Relaxed structures: Hf2Ni2AlSb

Films of Hf2Ni2AlSb were cut with (010) or (100) faces. Each has the bulk's composition, and bare surfaces. Indices refer to the conventional cell of the ordered crystal (Fdd2). On the tetragonal axes of the simpler crystal in which Al and Ni aren't told apart, (010) is of the type {110} and (100) is of the type {110}. The in-plane lattice was held at the bulk's, and all atoms relaxed.

Hf2Ni2AlSb (I-42d), relaxed in r2SCAN:
{"group": "I-42d", "cell": {"a": 5.984, "c": 11.969}, "sites": [["Al", "4a", 0, 0, 0], ["Hf", "8c", 0, 0, 0.2436], ["Ni", "8d", 0.2466, 0.75, 0.125], ["Sb", "4b", 0, 0, 0.5]]}

Hf2Ni2AlSb (I-42d), relaxed in r2SCAN+rVV10:
{"group": "I-42d", "cell": {"a": 5.966, "c": 11.932}, "sites": [["Al", "4a", 0, 0, 0], ["Hf", "8c", 0, 0, 0.2437], ["Ni", "8d", 0.2468, 0.25, 0.125], ["Sb", "4b", 0, 0, 0.5]]}

The (010) surface of Hf2Ni2AlSb (I-42d), 10.5 Å film, relaxed in r2SCAN:
30
Lattice="7.3291 -0.002 0 -2.4417 6.9104 0 0 0 21.4533" pbc="T T F"
Sb 7.316 0.017 6.286
Hf 4.946 1.776 6.483
Ni 2.458 0.888 6.617
Hf -0.077 5.124 6.614
Al 2.628 3.345 6.697
Ni 4.906 4.275 6.66
Sb 3.667 0.01 8.598
Ni 6.082 0.912 8.61
Hf 1.121 1.737 8.587
Al 6.071 3.45 8.646
Ni 1.179 4.318 8.567
Hf 3.736 5.22 8.631
Al 7.312 0.01 10.727
Ni 2.419 0.848 10.725
Hf 4.927 1.697 10.727
Sb 2.438 3.458 10.727
Ni 4.893 4.345 10.729
Hf -0.072 5.234 10.727
Al 3.655 0.035 12.807
Ni 6.052 0.87 12.844
Hf 1.209 1.648 12.822
Sb 6.098 3.447 12.855
Ni 1.208 4.359 12.886
Hf 3.623 5.274 12.866
Ni 2.489 0.859 14.793
Al 2.608 3.317 14.757
Ni 4.869 4.295 14.837
Hf 0.03 5.275 14.839
Hf 4.859 1.653 14.97
Sb 7.307 0.004 15.167

The (010) surface of Hf2Ni2AlSb (I-42d), 10.5 Å film, relaxed in PBEsol:
30
Lattice="7.2892 -0.0007 0 -2.4272 6.8732 0 0 0 21.4533" pbc="T T F"
Sb 7.276 0.018 6.31
Hf 4.921 1.758 6.497
Ni 2.445 0.877 6.625
Hf -0.068 5.101 6.622
Al 2.61 3.329 6.715
Ni 4.879 4.26 6.672
Sb 3.644 0.013 8.612
Ni 6.048 0.908 8.613
Hf 1.121 1.724 8.599
Ni 1.175 4.296 8.58
Hf 3.711 5.194 8.642
Al 6.039 3.434 8.656
Al 7.269 0.014 10.727
Ni 2.405 0.846 10.724
Hf 4.895 1.693 10.727
Sb 2.424 3.442 10.727
Ni 4.865 4.323 10.729
Hf -0.066 5.203 10.727
Al 3.634 0.035 12.798
Ni 6.02 0.867 12.84
Hf 1.199 1.644 12.811
Sb 6.063 3.432 12.841
Ni 1.202 4.334 12.874
Hf 3.609 5.241 12.854
Al 2.591 3.303 14.739
Ni 2.469 0.854 14.781
Ni 4.849 4.275 14.828
Hf 0.03 5.238 14.831
Hf 4.843 1.647 14.956
Sb 7.267 0.006 15.143

The (010) surface of Hf2Ni2AlSb (I-42d), 10.5 Å film, relaxed in r2SCAN+rVV10:
30
Lattice="7.3069 -0.0019 0 -2.4341 6.8895 0 0 0 21.4533" pbc="T T F"
Sb 7.293 0.017 6.299
Hf 4.931 1.768 6.49
Ni 2.451 0.883 6.623
Hf -0.07 5.108 6.616
Al 2.615 3.337 6.699
Ni 4.89 4.266 6.666
Sb 3.654 0.011 8.605
Ni 6.063 0.909 8.614
Hf 1.119 1.731 8.594
Al 6.053 3.44 8.65
Ni 1.176 4.307 8.575
Hf 3.723 5.203 8.636
Al 7.289 0.011 10.727
Ni 2.412 0.847 10.724
Hf 4.911 1.693 10.727
Sb 2.429 3.449 10.727
Ni 4.877 4.332 10.729
Hf -0.071 5.218 10.727
Al 3.644 0.035 12.803
Ni 6.034 0.868 12.839
Hf 1.205 1.645 12.817
Sb 6.079 3.438 12.849
Ni 1.203 4.345 12.879
Hf 3.613 5.256 12.859
Ni 2.478 0.856 14.787
Al 2.597 3.31 14.754
Ni 4.856 4.283 14.83
Hf 0.033 5.253 14.837
Hf 4.847 1.649 14.964
Sb 7.285 0.005 15.154

The (100) surface of Hf2Ni2AlSb (I-42d), 10.5 Å film, relaxed in r2SCAN:
30
Lattice="7.3291 -0.0067 0 -2.4373 6.912 0 0 0 21.4412" pbc="T T F"
Sb -2.415 6.906 6.28
Hf 0.032 5.255 6.477
Hf 4.859 1.63 6.608
Ni 0.02 2.613 6.611
Al 2.282 3.59 6.691
Ni 2.402 6.047 6.654
Hf 1.266 1.634 8.581
Ni 3.681 2.547 8.561
Sb -1.209 3.462 8.592
Hf 3.682 5.258 8.625
Ni -1.16 6.039 8.603
Al 1.237 6.872 8.64
Hf 4.961 1.671 10.721
Ni -0.004 2.563 10.718
Sb 2.452 3.449 10.721
Hf -0.036 5.211 10.721
Ni 2.472 6.059 10.723
Al -2.42 6.9 10.721
Hf 1.153 1.688 12.816
Al -1.181 3.459 12.801
Ni -1.19 5.997 12.838
Sb 1.225 6.897 12.849
Ni 3.71 2.588 12.88
Hf 3.77 5.169 12.86
Hf 4.966 1.781 14.833
Ni -0.016 2.633 14.787
Al 2.262 3.562 14.751
Ni 2.433 6.019 14.83
Hf -0.056 5.132 14.964
Sb -2.424 6.893 15.161

The (100) surface of Hf2Ni2AlSb (I-42d), 10.5 Å film, relaxed in PBEsol:
30
Lattice="7.2893 -0.0053 0 -2.4228 6.8749 0 0 0 21.4412" pbc="T T F"
Sb -2.4 6.869 6.304
Hf 0.023 5.226 6.491
Hf 4.833 1.631 6.616
Ni 0.015 2.597 6.619
Al 2.273 3.568 6.709
Ni 2.397 6.017 6.666
Hf 1.254 1.63 8.593
Ni 3.662 2.536 8.574
Sb -1.199 3.441 8.606
Hf 3.666 5.226 8.636
Ni -1.154 6.006 8.607
Al 1.233 6.837 8.65
Hf 4.929 1.667 10.721
Ni -0.001 2.55 10.718
Sb 2.441 3.429 10.721
Hf -0.03 5.18 10.721
Ni 2.461 6.025 10.723
Al -2.402 6.86 10.721
Hf 1.152 1.678 12.805
Al -1.174 3.439 12.791
Hf 3.744 5.146 12.848
Ni -1.182 5.966 12.834
Sb 1.223 6.859 12.835
Ni 3.689 2.574 12.867
Al 2.254 3.542 14.732
Hf 4.931 1.769 14.825
Ni -0.015 2.612 14.775
Ni 2.421 5.994 14.822
Hf -0.056 5.115 14.95
Sb -2.409 6.856 15.137

The (100) surface of Hf2Ni2AlSb (I-42d), 10.5 Å film, relaxed in r2SCAN+rVV10:
30
Lattice="7.3069 -0.0065 0 -2.4297 6.8911 0 0 0 21.4412" pbc="T T F"
Sb -2.408 6.885 6.293
Hf 0.029 5.239 6.484
Hf 4.841 1.631 6.61
Ni 0.018 2.605 6.617
Al 2.279 3.576 6.693
Ni 2.398 6.03 6.66
Hf 1.261 1.631 8.588
Ni 3.671 2.54 8.569
Sb -1.204 3.451 8.599
Hf 3.671 5.24 8.63
Ni -1.158 6.02 8.608
Al 1.233 6.852 8.644
Hf 4.945 1.667 10.721
Ni -0.003 2.556 10.718
Sb 2.445 3.437 10.721
Hf -0.035 5.195 10.721
Ni 2.465 6.039 10.723
Al -2.412 6.878 10.721
Hf 1.151 1.684 12.811
Al -1.178 3.448 12.797
Ni -1.186 5.98 12.833
Sb 1.223 6.876 12.843
Ni 3.699 2.579 12.872
Hf 3.757 5.154 12.853
Al 2.26 3.549 14.748
Hf 4.944 1.777 14.831
Ni -0.016 2.622 14.781
Ni 2.426 6.003 14.824
Hf -0.055 5.12 14.957
Sb -2.416 6.872 15.148
